Relaxed structures from a DFT study of C on O's site in HfZrO4 (Cmmm)

They can include metastable forms and reference structures, such as a clean host or a free molecule. Learned potentials proposed many of the starting structures, and made any amorphous part.

A periodic cell (CHf12O47Zr12, charge -2), relaxed in r2SCAN:
72
Lattice="6.855 -6.8707 0 -6.855 -6.8707 0 0 0 -9.7154" pbc="T T T"
Zr -3.467 -6.872 -8.16
O -0.098 -12.398 -8.073
Zr -0.03 -10.314 -8.097
O 3.417 -8.993 -8.123
O 0.016 -8.199 -8.093
Zr 3.439 -6.872 -8.111
O 0.015 -5.541 -8.094
O 3.418 -4.749 -8.125
Zr -0.031 -3.419 -8.096
O -0.099 -1.342 -8.072
O -3.348 -9.009 -8.04
O -3.349 -4.734 -8.042
O -1.337 -10.309 -6.451
O 1.35 -10.316 -6.498
Hf 3.433 -10.291 -6.481
Hf -6.84 -6.868 -6.484
Hf -0.008 -6.868 -6.479
O 2.089 -6.87 -6.485
O 4.766 -6.87 -6.47
Hf 3.434 -3.455 -6.482
O -1.337 -3.433 -6.451
O 1.35 -3.426 -6.497
O -4.793 -6.871 -6.448
O -2.027 -6.871 -6.399
O -0.015 -12.413 -4.861
Zr 0.031 -10.308 -4.86
O -3.447 -9.007 -4.86
O 3.428 -8.972 -4.86
O 0.064 -8.205 -4.86
Zr -3.401 -6.873 -4.859
Zr 3.417 -6.873 -4.86
O 0.064 -5.535 -4.859
O 3.428 -4.772 -4.86
O -3.448 -4.738 -4.86
Zr 0.031 -3.433 -4.859
O -0.015 -1.327 -4.861
O -1.337 -10.308 -3.268
O -4.794 -6.871 -3.272
O -2.026 -6.871 -3.321
O 4.766 -6.87 -3.251
O -1.338 -3.434 -3.269
O 1.35 -10.316 -3.222
Hf 3.435 -10.29 -3.237
Hf -6.839 -6.871 -3.235
Hf -0.006 -6.871 -3.241
O 2.09 -6.871 -3.235
Hf 3.435 -3.455 -3.237
O 1.35 -3.425 -3.222
O -3.347 -9.009 -1.679
O -3.348 -4.734 -1.677
O -0.099 -12.398 -1.647
Zr -0.03 -10.315 -1.623
O 3.418 -8.993 -1.598
O 0.016 -8.199 -1.626
Zr -3.463 -6.872 -1.56
Zr 3.441 -6.871 -1.609
O 0.016 -5.541 -1.626
O 3.418 -4.749 -1.595
Zr -0.029 -3.423 -1.622
O -0.1 -1.342 -1.648
O -1.359 -10.272 -0.002
O 1.329 -10.349 -0.002
Hf -3.455 -10.215 -0.002
Hf -6.82 -6.866 -0.002
C -4.771 -6.877 -0.003
O -2.018 -6.872 -0.002
Hf 0.005 -6.867 -0.002
O 2.079 -6.871 -0.003
O 4.728 -6.874 -0.002
Hf -3.455 -3.526 -0.001
O -1.359 -3.466 -0.002
O 1.33 -3.391 -0.002

A periodic cell (CHf12O47Zr12, atomic moments summing to 1.2 μB), relaxed in r2SCAN:
72
Lattice="6.855 -6.8707 0 -6.855 -6.8707 0 0 0 -9.7154" pbc="T T T"
O -0.054 -12.415 -8.097
Zr -0.006 -10.304 -8.098
O -3.411 -8.98 -8.094
O 3.415 -8.988 -8.099
O 0.013 -8.193 -8.091
Zr -3.32 -6.872 -8.082
Zr 3.386 -6.872 -8.08
O 0.013 -5.547 -8.091
O -3.41 -4.763 -8.094
O 3.415 -4.755 -8.099
Zr -0.007 -3.434 -8.097
O -0.053 -1.324 -8.098
O -1.348 -10.298 -6.474
O 1.345 -10.32 -6.485
Hf 3.425 -10.306 -6.477
Hf -6.831 -6.87 -6.485
O -4.758 -6.871 -6.496
Hf 0.025 -6.87 -6.469
O 2.091 -6.871 -6.452
O 4.78 -6.871 -6.492
O -1.348 -3.442 -6.474
O 1.345 -3.421 -6.485
Hf 3.425 -3.437 -6.477
O -2.044 -6.871 -6.43
O 0.006 -12.422 -4.859
Zr 0.002 -10.308 -4.86
O -3.44 -8.984 -4.86
O 3.432 -8.985 -4.86
O 0.031 -8.2 -4.861
Zr -3.46 -6.871 -4.86
Zr 3.483 -6.872 -4.86
O 0.032 -5.54 -4.86
O -3.44 -4.759 -4.86
O 3.433 -4.758 -4.86
Zr 0.001 -3.432 -4.86
O 0.006 -1.319 -4.859
O -2.041 -6.871 -3.298
Hf 0.027 -6.87 -3.252
O 2.092 -6.871 -3.266
O -1.348 -10.299 -3.246
O 1.345 -10.319 -3.234
Hf 3.425 -10.306 -3.242
Hf -6.828 -6.87 -3.231
O -4.755 -6.871 -3.222
O 4.781 -6.871 -3.227
O -1.348 -3.441 -3.246
O 1.345 -3.421 -3.234
Hf 3.425 -3.437 -3.242
O -0.054 -12.415 -1.621
Zr -0.007 -10.303 -1.622
O -3.406 -8.979 -1.627
O 3.415 -8.988 -1.621
O 0.011 -8.192 -1.629
Zr -3.306 -6.872 -1.639
Zr 3.389 -6.872 -1.639
O 0.01 -5.547 -1.629
O -3.406 -4.763 -1.627
O 3.416 -4.755 -1.621
Zr -0.007 -3.435 -1.622
O -0.053 -1.324 -1.62
O -1.353 -10.299 -0.002
O 1.342 -10.315 -0.003
C -4.823 -6.869 -0.007
O -2.013 -6.872 0
Hf 0.031 -6.868 -0.002
O 2.069 -6.871 -0.003
O 4.664 -6.872 -0.001
Hf 6.693 -6.867 -0.001
Hf -3.435 -3.445 -0.002
O -1.352 -3.441 -0.002
O 1.342 -3.426 -0.002
Hf 3.42 -3.428 -0.002

A periodic cell (CHf12O47Zr12, charge +2, atomic moments summing to 1.3 μB), relaxed in r2SCAN:
72
Lattice="6.855 -6.8707 0 -6.855 -6.8707 0 0 0 -9.7154" pbc="T T T"
O -1.4 -10.276 -9.695
O 1.326 -10.258 -9.704
Hf 0.058 -6.858 -9.714
Hf 6.779 -6.898 -9.705
O 2.114 -6.808 -9.691
C -4.668 -7.599 -9.43
O -3.986 -8.522 -8.76
O 0.049 -12.423 -8.122
Zr -0.023 -10.299 -8.093
O 3.42 -8.918 -8.077
O 0.013 -8.183 -8.093
Zr 3.476 -6.834 -8.072
O -0.113 -5.563 -8.059
O -3.437 -4.66 -8.101
O 3.441 -4.65 -8.095
Zr -0.04 -3.442 -8.098
O -0.079 -1.337 -8.063
Zr -3.104 -6.59 -7.983
O -4.679 -6.852 -6.551
O -1.406 -10.262 -6.488
O 1.327 -10.285 -6.479
Hf -6.778 -6.864 -6.483
O 2.146 -6.821 -6.463
O 4.818 -6.816 -6.464
O -1.374 -3.432 -6.457
O 1.353 -3.433 -6.501
Hf 3.4 -10.231 -6.441
O -2.013 -6.934 -6.357
Hf 0.096 -6.887 -6.448
Hf 3.394 -3.615 -6.316
O 0.049 -12.417 -4.859
O -3.47 -9.012 -4.887
Zr -3.503 -6.891 -4.85
O 0.046 -5.545 -4.856
O -3.462 -4.769 -4.883
Zr -0.017 -3.433 -4.854
O 0.059 -1.307 -4.851
Zr -0.013 -10.305 -4.85
O 3.421 -8.995 -4.809
O 0.057 -8.202 -4.845
Zr 3.51 -6.936 -4.832
O 3.421 -4.8 -4.797
O -2.058 -6.894 -3.274
O 2.116 -6.875 -3.25
O -1.376 -3.472 -3.251
O -1.361 -10.316 -3.235
O 1.327 -10.319 -3.227
Hf -3.451 -10.246 -3.217
Hf -6.822 -6.86 -3.22
O -4.735 -6.871 -3.188
Hf 0.049 -6.867 -3.243
O 4.807 -6.851 -3.211
Hf -3.455 -3.515 -3.229
O 1.332 -3.421 -3.23
O 3.414 -8.979 -1.657
Zr -3.283 -6.858 -1.67
O 3.407 -4.765 -1.662
O 0.091 -12.429 -1.557
Zr -0.017 -10.295 -1.613
O -3.394 -8.983 -1.643
O 0.02 -8.187 -1.608
Zr 3.407 -6.896 -1.636
O -0.006 -5.558 -1.632
O -3.476 -4.775 -1.553
Zr -0.035 -3.444 -1.623
O -0.018 -1.327 -1.623
Hf 3.386 -3.538 -0.1
Hf 3.396 -10.197 -0.014
O 4.768 -6.863 -0.007
O -2.035 -6.813 -0.008
O 1.303 -3.547 -0.009
O -1.384 -3.407 -0.003

A periodic cell (CHf12O47Zr12, charge +4), relaxed in r2SCAN:
72
Lattice="6.855 -6.8707 0 -6.855 -6.8707 0 0 0 -9.7154" pbc="T T T"
O -1.357 -10.448 -9.69
C -4.925 -5.778 -8.566
O 0.671 -12.356 -8.354
O -3.982 -4.915 -8.24
Zr -0.03 -10.099 -8.117
O -3.401 -9.095 -8.121
O 3.447 -9.041 -8.109
O -0.193 -8.112 -8.103
Zr 3.377 -6.906 -8.083
O 0.029 -5.54 -8.104
O 3.36 -4.83 -8.104
Zr -0.019 -3.452 -8.111
O 0.021 -1.278 -8.135
Zr -3.122 -7.168 -8.013
O -1.362 -10.429 -6.538
O 1.306 -10.232 -6.502
O -4.719 -6.987 -6.547
O 2.127 -6.925 -6.453
O 4.848 -6.854 -6.54
O -1.407 -3.484 -6.511
Hf 3.387 -3.549 -6.454
O 1.309 -3.429 -6.478
Hf 3.37 -10.188 -6.392
O -2.035 -6.784 -6.406
Hf 0.078 -6.818 -6.448
Hf 0.052 -0.19 -6.365
O 0.079 -12.478 -4.901
Zr -0.052 -10.331 -4.88
O -3.411 -8.996 -4.912
O -0.02 -8.219 -4.909
Zr -3.5 -6.873 -4.897
Zr 3.555 -6.845 -4.861
O -3.506 -4.76 -4.908
Zr -0.051 -3.515 -4.855
O 3.446 -8.98 -4.844
O 0.042 -5.576 -4.834
O 3.409 -4.774 -4.819
O 0.005 -1.358 -4.809
O 1.306 -10.32 -3.254
Hf 0.071 -6.967 -3.27
O -2.046 -6.864 -3.32
O 2.117 -6.926 -3.303
Hf -3.474 -3.505 -3.257
O 1.316 -3.42 -3.257
Hf 0.049 -13.687 -3.212
O -1.375 -10.323 -3.243
Hf -3.465 -10.236 -3.248
O -4.724 -6.891 -3.208
O 4.819 -6.85 -3.209
O -1.386 -3.487 -3.239
Zr -3.225 -6.87 -1.769
O 3.432 -8.971 -1.689
Zr 3.359 -6.839 -1.684
O 0.011 -5.578 -1.675
O 3.387 -4.767 -1.677
O 0.099 -12.459 -1.552
Zr -0.03 -10.31 -1.627
O -3.448 -8.948 -1.553
O -0.088 -8.191 -1.609
O -3.512 -4.781 -1.594
Zr -0.016 -3.491 -1.647
O 0.051 -1.34 -1.618
Hf 3.395 -10.169 -0.122
Hf 6.654 -7.005 -0.085
O 1.318 -10.119 -0.029
O 2.067 -6.924 -0.014
O 4.737 -6.865 -0.017
O -2.129 -6.784 -0.009
Hf 0.02 -6.803 -0.044
Hf 3.397 -3.555 -0.033
O -1.393 -3.457 -0.006
O 1.32 -3.47 -0.014

A periodic cell (CHf12O47Zr12, charge -1, atomic moments summing to 0.5 μB), relaxed in r2SCAN:
72
Lattice="6.855 -6.8707 0 -6.855 -6.8707 0 0 0 -9.7154" pbc="T T T"
O -0.087 -12.403 -8.087
Zr -0.019 -10.311 -8.097
O -3.397 -8.991 -8.084
O 3.42 -8.989 -8.104
O 0.018 -8.196 -8.092
Zr -3.386 -6.871 -8.118
Zr 3.425 -6.871 -8.093
O 0.018 -5.544 -8.092
O -3.398 -4.751 -8.085
O 3.42 -4.752 -8.105
Zr -0.019 -3.427 -8.097
O -0.089 -1.338 -8.086
O -1.348 -10.293 -6.464
O 1.345 -10.321 -6.491
Hf -6.826 -6.87 -6.487
O -4.773 -6.871 -6.462
Hf 0.01 -6.87 -6.473
O 2.095 -6.871 -6.474
O 4.776 -6.87 -6.475
Hf -3.43 -3.437 -6.477
O -1.348 -3.449 -6.464
O 1.345 -3.42 -6.491
Hf 3.426 -3.436 -6.477
O -2.026 -6.871 -6.401
O -0.01 -12.418 -4.861
Zr 0.014 -10.308 -4.86
O -3.446 -8.995 -4.86
O 3.425 -8.983 -4.86
O 0.059 -8.205 -4.86
Zr -3.419 -6.871 -4.859
Zr 3.445 -6.871 -4.86
O 0.06 -5.536 -4.86
O 3.425 -4.759 -4.86
O -3.446 -4.747 -4.86
Zr 0.014 -3.433 -4.86
O -0.01 -1.323 -4.86
O -1.348 -10.293 -3.256
O -4.773 -6.871 -3.256
O -2.026 -6.871 -3.318
O -1.348 -3.449 -3.256
O 1.345 -10.321 -3.229
Hf -6.826 -6.87 -3.233
Hf 0.01 -6.87 -3.247
O 2.095 -6.871 -3.246
O 4.776 -6.87 -3.245
Hf -3.429 -3.437 -3.242
O 1.345 -3.42 -3.229
Hf 3.426 -3.436 -3.241
O -0.087 -12.403 -1.634
Zr -0.019 -10.311 -1.623
O -3.395 -8.991 -1.636
O 3.42 -8.989 -1.616
O 0.018 -8.196 -1.627
Zr -3.385 -6.871 -1.601
Zr 3.425 -6.871 -1.627
O 0.018 -5.544 -1.627
O -3.397 -4.751 -1.635
O 3.419 -4.753 -1.615
Zr -0.019 -3.429 -1.623
O -0.088 -1.338 -1.635
Hf -3.443 -10.282 -0.002
O -1.356 -10.287 -0.002
O 1.337 -10.329 -0.002
C -4.788 -6.876 -0.002
O -2.009 -6.87 -0.002
Hf 0.023 -6.869 -0.002
O 2.083 -6.871 -0.002
O 4.707 -6.872 -0.002
Hf 6.804 -6.869 -0.003
Hf -3.443 -3.458 -0.002
O -1.356 -3.454 -0.002
O 1.337 -3.411 -0.002

A periodic cell (CHf12O47Zr12, charge +1, atomic moments summing to 0.7 μB), relaxed in r2SCAN:
72
Lattice="6.855 -6.8707 0 -6.855 -6.8707 0 0 0 -9.7154" pbc="T T T"
O -1.395 -10.275 -9.703
O 1.328 -10.262 -9.698
O 2.13 -6.806 -9.684
Hf -0.001 -0.08 -9.713
C -4.646 -7.507 -9.412
O -3.967 -8.527 -8.749
O 0.028 -12.432 -8.126
Zr -0.027 -10.319 -8.098
O 3.424 -8.913 -8.071
O 0.017 -8.195 -8.098
Zr 3.516 -6.822 -8.079
Zr -3.113 -6.621 -8.057
O -0.091 -5.57 -8.054
O -3.433 -4.653 -8.106
O 3.446 -4.63 -8.093
Zr -0.033 -3.447 -8.101
O -0.083 -1.351 -8.045
O -1.403 -10.25 -6.489
O 1.325 -10.295 -6.479
Hf 3.402 -10.245 -6.45
Hf -6.756 -6.867 -6.487
O -4.687 -6.831 -6.51
O 2.141 -6.824 -6.475
O 4.815 -6.808 -6.454
O -1.374 -3.444 -6.463
O 1.349 -3.429 -6.493
O -2.004 -6.993 -6.362
Hf 0.081 -6.904 -6.448
Hf 3.392 -3.574 -6.326
O 0.028 -12.415 -4.865
O -3.461 -9.01 -4.866
Zr -3.443 -6.886 -4.851
O 0.029 -5.553 -4.857
O -3.443 -4.762 -4.878
Zr -0.025 -3.439 -4.856
O 0.027 -1.317 -4.855
Zr -0.014 -10.311 -4.85
O 3.421 -8.988 -4.82
O 0.064 -8.212 -4.831
Zr 3.476 -6.924 -4.835
O 3.417 -4.781 -4.82
O -1.379 -3.491 -3.252
Hf -3.451 -10.257 -3.206
O -1.357 -10.336 -3.227
O 1.326 -10.329 -3.233
Hf -6.835 -6.867 -3.237
O -4.757 -6.88 -3.224
O -2.075 -6.882 -3.21
Hf 0.013 -6.869 -3.231
O 2.105 -6.865 -3.245
O 4.795 -6.818 -3.221
Hf -3.455 -3.5 -3.229
O 1.329 -3.425 -3.237
O -3.395 -8.98 -1.659
O 3.414 -8.969 -1.657
O -0.08 -1.345 -1.664
O 0.138 -12.451 -1.55
Zr -0.013 -10.308 -1.607
O 0.052 -8.204 -1.608
Zr -3.413 -6.852 -1.606
Zr 3.421 -6.874 -1.629
O 0.026 -5.56 -1.631
O -3.498 -4.754 -1.56
O 3.397 -4.746 -1.635
Zr -0.036 -3.452 -1.627
Hf 3.372 -3.473 -0.074
Hf 3.398 -10.194 -0.007
Hf 0.071 -6.868 -0.001
O 4.783 -6.885 -0.013
O -1.992 -6.791 -0.048
O 1.29 -3.55 -0.017
O -1.383 -3.416 -0.002

A periodic cell (CHf12O47Zr12, charge +3, atomic moments summing to 0.7 μB), relaxed in r2SCAN:
72
Lattice="6.855 -6.8707 0 -6.855 -6.8707 0 0 0 -9.7154" pbc="T T T"
O -2.117 -6.893 -9.701
O -1.358 -3.332 -9.685
C -4.961 -7.927 -8.743
O -3.951 -8.804 -8.34
O 0.624 -1.345 -8.248
O 0.024 -12.445 -8.133
Zr -0.014 -10.287 -8.107
O 3.374 -8.922 -8.098
O 0.021 -8.189 -8.102
Zr 3.395 -6.836 -8.085
O -0.068 -5.592 -8.089
O -3.444 -4.675 -8.114
O 3.445 -4.692 -8.103
Zr 0.001 -3.58 -8.115
Zr -3.233 -6.643 -7.998
O 1.317 -10.301 -6.473
O -1.401 -10.235 -6.517
Hf 3.394 -10.216 -6.456
O 4.847 -6.9 -6.54
O 2.129 -6.834 -6.452
O 1.319 -3.485 -6.479
O -1.358 -3.333 -6.542
Hf 0.074 -13.613 -6.406
O -2.036 -6.94 -6.422
Hf 0.069 -6.91 -6.446
O -4.723 -6.745 -6.434
Hf 3.372 -3.498 -6.412
Zr -0.048 -10.25 -4.857
O -3.469 -8.976 -4.88
Zr -3.448 -6.861 -4.863
Zr 3.55 -6.891 -4.862
O -0.015 -5.53 -4.887
O 3.448 -4.75 -4.882
O -3.392 -4.739 -4.888
Zr -0.054 -3.414 -4.873
O 0.048 -1.282 -4.881
O 0.001 -12.395 -4.847
O 3.424 -8.965 -4.828
O 0.032 -8.176 -4.832
O 1.321 -10.311 -3.255
Hf 0.077 -6.8 -3.258
O 2.125 -6.831 -3.284
O 1.313 -3.429 -3.256
Hf 3.389 -3.398 -3.255
O -1.376 -10.286 -3.235
Hf -6.802 -6.898 -3.23
O -4.724 -6.856 -3.203
O -2.042 -6.867 -3.248
O 4.823 -6.859 -3.215
Hf -3.46 -3.487 -3.241
O -1.376 -3.432 -3.241
O 3.407 -8.974 -1.658
Zr -3.257 -6.885 -1.715
Zr 3.397 -6.892 -1.667
O 3.429 -4.767 -1.668
O 0.092 -12.414 -1.592
Zr -0.012 -10.256 -1.639
O -3.471 -8.971 -1.624
O 0.015 -8.169 -1.647
O -0.056 -5.55 -1.614
O -3.466 -4.788 -1.558
Zr -0.03 -3.431 -1.627
O 0.046 -1.296 -1.598
Hf 6.722 -6.788 -0.066
Hf 3.393 -3.527 -0.095
O -1.387 -10.276 0
O 1.324 -10.264 -0.01
Hf 3.403 -10.21 -0.019
Hf 0.024 -6.906 -0.025
O 4.775 -6.894 0.001
O 2.085 -6.824 -0.014
O 1.316 -3.596 -0.045

A periodic cell (CHf12O47Zr12, charge -2), relaxed in r2SCAN:
72
Lattice="6.855 -6.8707 0 -6.855 -6.8707 0 0 0 -9.7154" pbc="T T T"
Hf 0 -13.715 -9.678
Hf -0.078 -6.898 -9.704
O -2.15 -6.827 -9.657
O 4.751 -6.847 -9.711
C 0.52 -12.452 -8.104
Zr 0.045 -10.43 -8.112
O -3.486 -8.934 -8.106
O 3.451 -8.946 -8.107
O 0.035 -8.167 -8.106
Zr -3.814 -6.751 -8.105
Zr 3.366 -6.826 -8.106
O -0.009 -5.547 -8.107
O -3.446 -4.708 -8.107
O 3.426 -4.718 -8.106
Zr 0.009 -3.442 -8.107
O -0.092 -1.385 -8.104
O -2.15 -6.829 -6.554
Hf -0.001 -13.715 -6.529
O -1.344 -10.309 -6.5
Hf -3.414 -10.236 -6.497
Hf 3.428 -10.247 -6.478
Hf -0.078 -6.899 -6.51
O 2.06 -6.861 -6.469
O 4.75 -6.847 -6.5
O -1.343 -3.449 -6.484
O 1.356 -3.43 -6.479
O 1.382 -10.162 -6.423
O -4.791 -7.097 -6.319
O 0.011 -12.413 -4.851
Zr 0.001 -10.322 -4.882
O -0.061 -8.188 -4.859
Zr -3.356 -6.871 -4.872
Zr 3.448 -6.844 -4.876
O -0.013 -5.556 -4.874
O -3.444 -4.745 -4.889
O 3.43 -4.746 -4.894
Zr 0 -3.427 -4.868
O -3.357 -8.992 -4.832
O 3.48 -8.965 -4.839
O -0.029 -1.368 -4.8
O -1.338 -10.333 -3.249
O 1.355 -10.277 -3.249
Hf -6.811 -6.889 -3.246
O -4.741 -6.858 -3.248
O -2.049 -6.852 -3.247
Hf 0.028 -6.856 -3.248
O 2.091 -6.863 -3.248
O 4.775 -6.816 -3.248
O -1.351 -3.501 -3.249
O 1.365 -3.472 -3.249
Hf 3.445 -3.463 -3.248
Hf -3.423 -3.449 -3.248
O -3.359 -8.992 -1.664
O 3.481 -8.965 -1.658
O -0.026 -1.367 -1.694
O 0.011 -12.413 -1.642
Zr 0.002 -10.321 -1.622
O -0.06 -8.189 -1.638
Zr -3.356 -6.873 -1.623
Zr 3.449 -6.845 -1.62
O -0.011 -5.556 -1.621
O -3.444 -4.745 -1.61
O 3.429 -4.746 -1.603
Zr 0.001 -3.426 -1.631
O -4.792 -7.097 -0.175
O 1.383 -10.164 -0.076
O -1.345 -10.307 0
Hf -3.414 -10.238 -0.001
Hf 3.428 -10.25 -0.02
O 2.059 -6.861 -0.028
O -1.342 -3.447 -0.015
O 1.356 -3.43 -0.019

A periodic cell (CHf12O47Zr12, atomic moments summing to 1.2 μB), relaxed in r2SCAN:
72
Lattice="6.855 -6.8707 0 -6.855 -6.8707 0 0 0 -9.7154" pbc="T T T"
C -0.006 -12.348 -8.09
Zr 0.007 -10.141 -8.104
O -3.428 -8.975 -8.099
O 3.432 -8.975 -8.099
O -0.001 -8.08 -8.098
Zr -3.436 -6.861 -8.098
Zr 3.441 -6.86 -8.097
O 0.004 -5.53 -8.098
O -3.436 -4.752 -8.099
O 3.442 -4.752 -8.098
Zr 0.005 -3.469 -8.099
O 0.005 -1.393 -8.1
Hf -3.422 -10.297 -6.479
O -1.345 -10.255 -6.478
O 1.352 -10.258 -6.478
Hf 3.43 -10.297 -6.479
O -4.777 -6.902 -6.473
O -2.083 -6.851 -6.479
O 2.087 -6.851 -6.48
O 4.781 -6.904 -6.472
Hf 0.002 -6.835 -6.461
O -1.343 -3.445 -6.471
O 1.35 -3.446 -6.47
Hf 0.002 -0.126 -6.46
O 0.002 -12.448 -4.881
Zr 0.002 -10.342 -4.871
O -3.432 -8.981 -4.854
O 3.437 -8.981 -4.855
O 0.004 -8.202 -4.876
Zr -3.424 -6.867 -4.857
Zr 3.427 -6.868 -4.857
O -3.441 -4.757 -4.866
O 3.448 -4.757 -4.866
O 0.002 -5.56 -4.83
Zr 0.003 -3.468 -4.85
O 0.003 -1.366 -4.803
Hf 0.002 -13.722 -3.239
Hf -3.421 -10.306 -3.24
O -1.339 -10.312 -3.243
O 1.344 -10.312 -3.243
Hf 3.426 -10.306 -3.24
O -4.772 -6.857 -3.24
O -2.08 -6.881 -3.24
Hf 0.002 -6.929 -3.24
O 2.084 -6.881 -3.24
O 4.776 -6.857 -3.24
O -1.351 -3.463 -3.24
O 1.357 -3.464 -3.24
O 0.002 -5.558 -1.65
O 0.001 -1.359 -1.664
O 0.002 -12.443 -1.604
Zr 0.002 -10.338 -1.615
O -3.433 -8.98 -1.627
O 3.438 -8.98 -1.627
O 0.002 -8.2 -1.606
Zr -3.423 -6.867 -1.623
Zr 3.427 -6.867 -1.622
O -3.44 -4.757 -1.616
O 3.447 -4.757 -1.616
Zr 0.002 -3.465 -1.631
Hf -3.423 -10.297 -0.004
O -1.347 -10.251 -0.009
O 1.354 -10.252 -0.01
Hf 3.43 -10.297 -0.004
O -4.777 -6.896 -0.006
O -2.083 -6.851 -0.001
O 2.087 -6.851 0
O 4.781 -6.898 -0.007
Hf 0.002 -6.833 -0.02
O -1.344 -3.446 -0.01
O 1.35 -3.447 -0.011
Hf 0.003 -0.107 -0.019

A periodic cell (CHf12O47Zr12, charge +2), relaxed in r2SCAN:
72
Lattice="6.855 -6.8707 0 -6.855 -6.8707 0 0 0 -9.7154" pbc="T T T"
O 1.386 -10.334 -9.699
O 4.713 -6.997 -9.71
O -4.838 -6.851 -9.694
O -2.119 -6.811 -9.713
Hf -3.365 -3.455 -9.705
Hf 3.329 -3.481 -9.702
O -1.31 -3.382 -9.691
O -1.223 -10.791 -9.506
C -0.527 -11.779 -8.979
O -3.366 -9.002 -8.122
O 3.295 -9.017 -8.059
O -0.067 -8.07 -8.111
Zr -3.459 -6.878 -8.096
Zr 3.366 -6.895 -8.095
O -0.002 -5.471 -8.083
O -3.415 -4.758 -8.075
O 3.403 -4.778 -8.082
Zr 0.042 -3.397 -8.066
O -0.002 -1.213 -8.078
Zr 0.357 -10.03 -7.925
O -1.241 -10.312 -6.554
Hf -3.344 -10.313 -6.482
O 2.047 -6.873 -6.454
O -4.828 -6.837 -6.481
O -2.11 -6.84 -6.477
Hf -0.041 -6.797 -6.454
O 4.778 -6.848 -6.513
O -1.275 -3.397 -6.461
O 1.403 -3.398 -6.471
Hf -3.326 -3.464 -6.433
O 1.436 -10.338 -6.285
Hf -0.027 -0.142 -6.321
O -0.048 -12.436 -4.871
O -3.356 -8.995 -4.86
O 3.501 -8.98 -4.85
O -0.057 -8.202 -4.887
Zr 3.415 -6.872 -4.854
Zr -0.089 -10.323 -4.835
Zr -3.437 -6.877 -4.846
O -0.007 -5.557 -4.808
O -3.369 -4.77 -4.828
O 3.492 -4.747 -4.846
Zr 0.096 -3.502 -4.838
O -0.009 -1.36 -4.823
O 1.376 -10.293 -3.271
O 2.049 -6.911 -3.254
O -1.305 -3.443 -3.256
Hf -0.03 -13.702 -3.212
Hf -3.386 -10.301 -3.214
O -1.302 -10.308 -3.16
Hf -0.036 -6.951 -3.229
O -4.793 -6.901 -3.241
O -2.106 -6.892 -3.219
O 4.748 -6.864 -3.224
Hf -3.363 -3.428 -3.239
O 1.387 -3.418 -3.21
O 0.038 -12.406 -1.675
Zr 0.185 -10.313 -1.684
O -0.016 -5.545 -1.661
O -0.051 -1.347 -1.696
O 3.404 -9.005 -1.61
Zr -3.467 -6.873 -1.61
Zr 3.377 -6.891 -1.624
O -3.415 -4.758 -1.615
O 3.425 -4.771 -1.609
Zr -0.02 -3.465 -1.643
O -3.337 -9.006 -1.549
O -0.041 -8.222 -1.55
Hf -0.068 -0.123 -0.088
Hf -0.048 -6.777 -0.011
O 2.034 -6.841 0
O 1.352 -3.406 -0.009

A periodic cell (CHf12O47Zr12, charge +2, atomic moments summing to 1.3 μB), relaxed in r2SCAN:
72
Lattice="6.855 -6.8707 0 -6.855 -6.8707 0 0 0 -9.7154" pbc="T T T"
O -4.814 -6.859 -9.698
O -2.096 -6.821 -9.708
O 2.053 -6.844 -9.71
Hf 3.327 -3.465 -9.697
Hf -3.368 -3.422 -9.712
O -1.311 -3.379 -9.692
O -1.275 -10.819 -9.471
C -0.736 -11.889 -8.864
O -3.366 -8.993 -8.121
O 3.338 -8.999 -8.056
O -0.032 -8.109 -8.103
Zr -3.436 -6.863 -8.094
Zr 3.423 -6.873 -8.101
O -0.005 -5.488 -8.083
O 3.371 -4.769 -8.071
O -3.421 -4.746 -8.092
Zr 0.037 -3.406 -8.067
O 0.011 -1.227 -8.08
Zr 0.333 -10.047 -7.964
Hf -3.352 -10.301 -6.477
O -1.253 -10.279 -6.543
O 2.058 -6.87 -6.475
O 4.774 -6.877 -6.479
O -4.826 -6.824 -6.493
O -2.099 -6.848 -6.474
O -1.279 -3.406 -6.456
O 1.396 -3.395 -6.469
Hf -0.022 -6.797 -6.447
Hf -3.327 -3.451 -6.445
O 1.42 -10.35 -6.344
Hf -0.033 -0.135 -6.337
O -0.038 -12.432 -4.875
O -3.379 -8.987 -4.851
O 3.472 -8.985 -4.852
O -0.031 -8.203 -4.884
Zr -3.448 -6.87 -4.851
Zr 3.397 -6.873 -4.856
Zr -0.086 -10.32 -4.843
O 0.002 -5.558 -4.812
O -3.378 -4.768 -4.842
O 3.488 -4.744 -4.847
Zr 0.096 -3.498 -4.834
O 0.004 -1.352 -4.829
O 1.369 -10.308 -3.261
O -1.308 -3.441 -3.257
Hf -0.029 -13.703 -3.22
Hf -3.389 -10.302 -3.212
O -1.303 -10.302 -3.175
Hf -0.031 -6.956 -3.225
O -4.789 -6.885 -3.233
O -2.101 -6.883 -3.23
O 2.047 -6.906 -3.248
O 4.754 -6.865 -3.238
Hf -3.37 -3.435 -3.244
O 1.386 -3.425 -3.205
O 0.02 -12.416 -1.656
Zr 0.169 -10.328 -1.676
O -0.009 -5.55 -1.653
O -0.02 -1.341 -1.677
O -3.339 -9 -1.552
O 3.419 -8.999 -1.635
O -0.05 -8.224 -1.553
Zr -3.44 -6.866 -1.614
Zr 3.391 -6.888 -1.627
O -3.415 -4.753 -1.606
O 3.45 -4.764 -1.599
Zr -0.026 -3.464 -1.639
Hf -0.022 -0.115 -0.084
O 1.39 -10.249 -0.003
O 4.731 -7.027 -0.035
Hf -0.02 -6.782 -0.014
O 1.34 -3.416 -0.006
